Relaxed structures: PtPd3Sb

In PtPd3Sb, one Pd atom in 18 (next to 6 Pd, 1 Pt and 5 Sb) was replaced by Ag, In or Au. All runs used one cell of 30 atoms, in which the atoms and the lattice relaxed.

PtPd3Sb (C2/m), relaxed in PBEsol:
{"group": "C2/m", "cell": {"a": 9.022, "b": 4.059, "c": 8.737, "beta": 96.7}, "sites": [["Pd", "4i", 0.1476, 0, 0.0384], ["Pd", "4i", 0.154, 0.5, 0.5463], ["Pd", "4i", 0.2277, 0.5, 0.2504], ["Pt", "4i", 0.0405, 0, 0.3518], ["Sb", "4i", 0.0711, 0.5, 0.8276]]}

PtPd3Sb (C2/m), relaxed in r2SCAN (doubtful: this method may have relaxed the cell to another structure than the given one):
{"group": "C2/m", "cell": {"a": 9.268, "b": 4.132, "c": 8.722, "beta": 100.84}, "sites": [["Pd", "4i", 0.1462, 0, 0.0251], ["Pd", "4i", 0.1572, 0.5, 0.5473], ["Pd", "4i", 0.2145, 0.5, 0.2456], ["Pt", "4i", 0.034, 0, 0.3512], ["Sb", "4i", 0.0776, 0.5, 0.8208]]}

PtPd3Sb (C2/m), relaxed in HSE06 (doubtful: this method may have relaxed the cell to another structure than the given one):
{"group": "C2/m", "cell": {"a": 9.358, "b": 4.208, "c": 8.539, "beta": 103.77}, "sites": [["Pd", "4i", 0.1454, 0, 0.0208], ["Pd", "4i", 0.1576, 0.5, 0.5496], ["Pd", "4i", 0.2108, 0.5, 0.2424], ["Pt", "4i", 0.0316, 0, 0.3487], ["Sb", "4i", 0.077, 0.5, 0.8193]]}

Ag substituting for Pd (next to 6 Pd, 1 Pt and 5 Sb) in PtPd3Sb (C2/m), 1 in 18, relaxed in PBEsol:
30
Lattice="4.382 -6.0203 0.3782 -4.382 -6.0203 -0.3782 1.0062 0 -8.9942" pbc="T T T"
Ag -1.961 -6.02 -8.781
Pd 2.192 -7.893 -8.439
Pd 2.192 -4.148 -8.439
Sb 0.255 -9.99 -7.49
Sb 0.255 -2.05 -7.49
Sb 0.401 -6.02 -7.396
Pd -1.538 -8.051 -6.954
Pd -1.538 -3.99 -6.954
Pd 2.959 -6.02 -6.496
Pt -3.285 -6.02 -6.147
Pt 1.056 -8.027 -5.739
Pt 1.056 -4.013 -5.739
Pd -0.781 -10.041 -5.01
Pd -0.796 -6.02 -5.01
Pd -0.781 -1.999 -5.01
Pd 1.794 -10.03 -3.981
Pd 1.778 -6.02 -3.977
Pd 1.794 -2.011 -3.981
Pt -0.089 -8.033 -3.237
Pt -0.089 -4.008 -3.237
Pt 4.355 -6.02 -2.858
Pd -1.856 -6.02 -2.414
Pd 2.478 -7.949 -2.087
Pd 2.478 -4.091 -2.087
Sb 0.692 -9.99 -1.551
Sb 0.692 -2.05 -1.551
Sb 0.682 -6.02 -1.49
Pd -1.303 -8.154 -0.609
Pd -1.303 -3.886 -0.609
Pd 3.303 -6.02 -0.15

Ag substituting for Pd (next to 6 Pd, 1 Pt and 5 Sb) in PtPd3Sb (C2/m), 1 in 18, relaxed in r2SCAN:
30
Lattice="4.461 -6.0727 0.3119 -4.461 -6.0727 -0.3119 1.1607 0 -8.9965" pbc="T T T"
Ag -1.834 -6.073 -8.748
Pd 2.33 -7.909 -8.502
Pd 2.33 -4.236 -8.502
Sb 0.325 -10.087 -7.453
Sb 0.325 -2.058 -7.453
Sb 0.522 -6.073 -7.366
Pd -1.516 -8.147 -6.934
Pd -1.516 -3.998 -6.934
Pd 3.091 -6.073 -6.513
Pt -3.261 -6.073 -6.111
Pt 1.131 -8.1 -5.754
Pt 1.131 -4.045 -5.754
Pd -0.724 -10.129 -4.984
Pd -0.74 -6.073 -5
Pd -0.724 -2.016 -4.984
Pd 1.901 -10.118 -4.003
Pd 1.882 -6.073 -4.01
Pd 1.901 -2.027 -4.003
Pt -0.025 -8.102 -3.216
Pt -0.025 -4.044 -3.216
Pt 4.53 -6.073 -2.905
Pd -1.793 -6.073 -2.361
Pd 2.597 -7.999 -2.126
Pd 2.597 -4.146 -2.126
Sb 0.752 -10.072 -1.591
Sb 0.752 -2.073 -1.591
Sb 0.776 -6.073 -1.548
Pd -1.352 -8.267 -0.557
Pd -1.352 -3.878 -0.557
Pd 3.396 -6.073 -0.144

In substituting for Pd (next to 6 Pd, 1 Pt and 5 Sb) in PtPd3Sb (C2/m), 1 in 18, relaxed in PBEsol:
30
Lattice="4.3459 -6.0768 0.4574 -4.3459 -6.0768 -0.4574 0.8478 0 -9.1079" pbc="T T T"
In -2.06 -6.077 -8.922
Pd 2.014 -7.969 -8.521
Pd 2.014 -4.184 -8.521
Sb 0.106 -9.978 -7.584
Sb 0.106 -2.175 -7.584
Sb 0.44 -6.077 -7.354
Pd -1.641 -8.06 -7.11
Pd -1.641 -4.093 -7.11
Pd 2.968 -6.077 -6.575
Pt -3.333 -6.077 -6.242
Pt 0.996 -8.116 -5.769
Pt 0.996 -4.037 -5.769
Pd -0.84 -10.128 -5.089
Pd -0.865 -6.077 -5.072
Pd -0.84 -2.026 -5.089
Pd 1.721 -10.131 -4.011
Pd 1.711 -6.077 -4.014
Pd 1.721 -2.022 -4.011
Pt -0.161 -8.091 -3.304
Pt -0.161 -4.063 -3.304
Pt 4.24 -6.077 -2.829
Pd -1.941 -6.077 -2.439
Pd 2.374 -8.011 -2.07
Pd 2.374 -4.143 -2.07
Sb 0.6 -10.044 -1.632
Sb 0.6 -2.11 -1.632
Sb 0.589 -6.077 -1.516
Pd -1.346 -8.225 -0.683
Pd -1.346 -3.929 -0.683
Pd 3.321 -6.077 -0.104

In substituting for Pd (next to 6 Pd, 1 Pt and 5 Sb) in PtPd3Sb (C2/m), 1 in 18, relaxed in r2SCAN:
30
Lattice="4.4179 -6.1156 0.404 -4.4179 -6.1156 -0.404 0.9768 0 -9.1359" pbc="T T T"
In -1.925 -6.116 -8.909
Pd 2.111 -7.933 -8.603
Pd 2.111 -4.298 -8.603
Sb 0.178 -10.065 -7.577
Sb 0.178 -2.166 -7.577
Sb 0.529 -6.116 -7.32
Pd -1.622 -8.151 -7.119
Pd -1.622 -4.08 -7.119
Pd 3.085 -6.116 -6.607
Pt -3.3 -6.116 -6.245
Pt 1.053 -8.177 -5.79
Pt 1.053 -4.054 -5.79
Pd -0.795 -10.197 -5.087
Pd -0.827 -6.116 -5.061
Pd -0.795 -2.034 -5.087
Pd 1.797 -6.116 -4.059
Pd 1.812 -10.195 -4.042
Pd 1.812 -2.037 -4.042
Pt -0.115 -8.146 -3.289
Pt -0.115 -4.085 -3.289
Pt 4.402 -6.116 -2.887
Pd -1.892 -6.116 -2.378
Pd 2.468 -8.026 -2.121
Pd 2.468 -4.205 -2.121
Sb 0.653 -10.11 -1.673
Sb 0.653 -2.121 -1.673
Sb 0.655 -6.116 -1.571
Pd -1.406 -8.354 -0.648
Pd -1.406 -3.877 -0.648
Pd 3.453 -6.116 -0.104

In substituting for Pd (next to 6 Pd, 1 Pt and 5 Sb) in PtPd3Sb (C2/m), 1 in 18, relaxed in HSE06:
30
Lattice="4.441 -6.1064 0.3668 -4.441 -6.1064 -0.3668 1.0486 0 -9.0347" pbc="T T T"
In -1.862 -6.106 -8.785
Pd 2.167 -7.9 -8.536
Pd 2.167 -4.313 -8.536
Sb 0.212 -10.069 -7.47
Sb 0.212 -2.144 -7.47
Sb 0.58 -6.106 -7.238
Pd -1.584 -8.159 -7.029
Pd -1.584 -4.054 -7.029
Pd 3.118 -6.106 -6.546
Pt -3.273 -6.106 -6.209
Pt 1.088 -8.171 -5.75
Pt 1.088 -4.042 -5.75
Pd -0.762 -10.183 -5.015
Pd -0.797 -6.106 -5.01
Pd -0.762 -2.03 -5.015
Pd 1.853 -10.18 -4.005
Pd 1.827 -6.106 -4.035
Pd 1.853 -2.033 -4.005
Pt -0.084 -8.131 -3.225
Pt -0.084 -4.081 -3.225
Pt 4.47 -6.106 -2.876
Pd -1.875 -6.106 -2.326
Pd 2.518 -7.997 -2.099
Pd 2.518 -4.216 -2.099
Sb 0.689 -10.095 -1.667
Sb 0.689 -2.118 -1.667
Sb 0.691 -6.106 -1.589
Pd -1.417 -8.35 -0.615
Pd -1.417 -3.863 -0.615
Pd 3.493 -6.106 -0.086

Au substituting for Pd (next to 6 Pd, 1 Pt and 5 Sb) in PtPd3Sb (C2/m), 1 in 18, relaxed in PBEsol:
30
Lattice="4.3762 -6.0479 0.378 -4.3762 -6.0479 -0.378 1.0047 0 -8.9906" pbc="T T T"
Au -1.879 -6.048 -8.751
Pd 2.161 -7.883 -8.447
Pd 2.161 -4.213 -8.447
Sb 0.246 -10.035 -7.49
Sb 0.246 -2.061 -7.49
Sb 0.416 -6.048 -7.358
Pd -1.564 -8.124 -6.953
Pd -1.564 -3.971 -6.953
Pd 2.977 -6.048 -6.489
Pt -3.263 -6.048 -6.151
Pt 1.038 -8.058 -5.731
Pt 1.038 -4.038 -5.731
Pd -0.78 -10.088 -5.012
Pd -0.806 -6.048 -4.998
Pd -0.78 -2.008 -5.012
Pd 1.791 -10.068 -3.978
Pd 1.773 -6.048 -3.982
Pd 1.791 -2.027 -3.978
Pt -0.097 -8.072 -3.232
Pt -0.097 -4.024 -3.232
Pt 4.371 -6.048 -2.874
Pd -1.838 -6.048 -2.385
Pd 2.472 -7.958 -2.099
Pd 2.472 -4.137 -2.099
Sb 0.687 -10.035 -1.559
Sb 0.687 -2.061 -1.559
Sb 0.692 -6.048 -1.491
Pd -1.32 -8.254 -0.621
Pd -1.32 -3.842 -0.621
Pd 3.358 -6.048 -0.136

Au substituting for Pd (next to 6 Pd, 1 Pt and 5 Sb) in PtPd3Sb (C2/m), 1 in 18, relaxed in r2SCAN:
30
Lattice="4.4431 -6.1016 0.328 -4.4431 -6.1016 -0.328 1.1253 0 -9.0186" pbc="T T T"
Au -1.734 -6.102 -8.734
Pd 2.266 -7.886 -8.528
Pd 2.266 -4.317 -8.528
Sb 0.293 -10.13 -7.475
Sb 0.293 -2.073 -7.475
Sb 0.529 -6.102 -7.334
Pd -1.564 -8.228 -6.964
Pd -1.564 -3.975 -6.964
Pd 3.098 -6.102 -6.52
Pt -3.241 -6.102 -6.138
Pt 1.086 -8.135 -5.758
Pt 1.086 -4.068 -5.758
Pd -0.743 -10.18 -5.005
Pd -0.768 -6.102 -5
Pd -0.743 -2.023 -5.005
Pd 1.872 -10.156 -4.003
Pd 1.852 -6.102 -4.029
Pd 1.872 -2.048 -4.003
Pt -0.053 -8.149 -3.224
Pt -0.053 -4.054 -3.224
Pt 4.513 -6.102 -2.922
Pd -1.796 -6.102 -2.349
Pd 2.559 -7.999 -2.139
Pd 2.559 -4.205 -2.139
Sb 0.728 -10.126 -1.595
Sb 0.756 -6.102 -1.561
Sb 0.728 -2.078 -1.595
Pd -1.356 -8.382 -0.593
Pd -1.356 -3.821 -0.593
Pd 3.489 -6.102 -0.125
